Relaxed structures: Mo2SSe3

In Mo2SSe3, one S atom in 6 (site 2 of 2) was replaced by P, Sb or I. All runs used one cell of 36 atoms, in which the atoms and the lattice relaxed.

Mo2SSe3 (P3m1), relaxed in PBE+D3(BJ) (VASP):
{"group": "P3m1", "cell": {"a": 3.244, "c": 25.118}, "sites": [["Mo", "1b", "1/3", "2/3", 0.1241], ["Mo", "1b", "1/3", "2/3", 0.6234], ["Mo", "1c", "2/3", "1/3", 0.3783], ["Mo", "1c", "2/3", "1/3", 0.8692], ["S", "1b", "1/3", "2/3", 0.8088], ["S", "1c", "2/3", "1/3", 0.5629], ["Se", "1b", "1/3", "2/3", 0.3112], ["Se", "1b", "1/3", "2/3", 0.4456], ["Se", "1b", "1/3", "2/3", 0.937], ["Se", "1c", "2/3", "1/3", 0.057], ["Se", "1c", "2/3", "1/3", 0.1914], ["Se", "1c", "2/3", "1/3", 0.6911]]}

P substituting for S (site 2 of 2) in Mo2SSe3 (P3m1), 1 in 6, spin-polarized, relaxed in PBE+D3(BJ) (VASP):
{"group": "P31m", "cell": {"a": 5.63, "c": 24.889}, "sites": [["Mo", "1a", 0, 0, 0.1322], ["Mo", "1a", 0, 0, 0.6191], ["Mo", "2b", "1/3", "2/3", 0.1323], ["Mo", "2b", "1/3", "2/3", 0.6187], ["Mo", "3c", 0, 0.6657, 0.3789], ["Mo", "3c", 0, 0.6667, 0.8752], ["P", "1a", 0, 0, 0.4397], ["S", "2b", "1/3", "2/3", 0.4391], ["S", "3c", 0, 0.6668, 0.1931], ["Se", "1a", 0, 0, 0.3111], ["Se", "1a", 0, 0, 0.8074], ["Se", "1a", 0, 0, 0.9429], ["Se", "2b", "1/3", "2/3", 0.3102], ["Se", "2b", "1/3", "2/3", 0.8074], ["Se", "2b", "1/3", "2/3", 0.9429], ["Se", "3c", 0, 0.6661, 0.6866], ["Se", "3c", 0, 0.6666, 0.064], ["Se", "3c", 0, 0.6687, 0.5512]]}

Sb substituting for S (site 2 of 2) in Mo2SSe3 (P3m1), 1 in 6, spin-polarized, relaxed in PBE+D3(BJ) (VASP):
{"group": "P31m", "cell": {"a": 5.642, "c": 25.165}, "sites": [["Mo", "1a", 0, 0, 0.1301], ["Mo", "1a", 0, 0, 0.6227], ["Mo", "2b", "1/3", "2/3", 0.1302], ["Mo", "2b", "1/3", "2/3", 0.6228], ["Mo", "3c", 0, 0.6566, 0.3739], ["Mo", "3c", 0, 0.6667, 0.8761], ["S", "2b", "1/3", "2/3", 0.4342], ["S", "3c", 0, 0.6671, 0.1904], ["Sb", "1a", 0, 0, 0.4502], ["Se", "1a", 0, 0, 0.3098], ["Se", "1a", 0, 0, 0.8092], ["Se", "1a", 0, 0, 0.943], ["Se", "2b", "1/3", "2/3", 0.3052], ["Se", "2b", "1/3", "2/3", 0.8092], ["Se", "2b", "1/3", "2/3", 0.943], ["Se", "3c", 0, 0.6665, 0.0628], ["Se", "3c", 0, 0.6667, 0.6896], ["Se", "3c", 0, 0.667, 0.5558]]}

I substituting for S (site 2 of 2) in Mo2SSe3 (P3m1), 1 in 6, relaxed in PBE+D3(BJ) (VASP):
{"group": "P31m", "cell": {"a": 5.634, "c": 25.433}, "sites": [["I", "1a", 0, 0, 0.4465], ["Mo", "1a", 0, 0, 0.1285], ["Mo", "1a", 0, 0, 0.6261], ["Mo", "2b", "1/3", "2/3", 0.1286], ["Mo", "2b", "1/3", "2/3", 0.6266], ["Mo", "3c", 0, 0.3336, 0.8772], ["Mo", "3c", 0, 0.3531, 0.3704], ["S", "2b", "1/3", "2/3", 0.4317], ["S", "3c", 0, 0.3329, 0.1882], ["Se", "1a", 0, 0, 0.3074], ["Se", "1a", 0, 0, 0.8109], ["Se", "1a", 0, 0, 0.9434], ["Se", "2b", "1/3", "2/3", 0.3016], ["Se", "2b", "1/3", "2/3", 0.8109], ["Se", "2b", "1/3", "2/3", 0.9434], ["Se", "3c", 0, 0.3329, 0.6928], ["Se", "3c", 0, 0.3336, 0.0618], ["Se", "3c", 0, 0.3358, 0.5601]]}
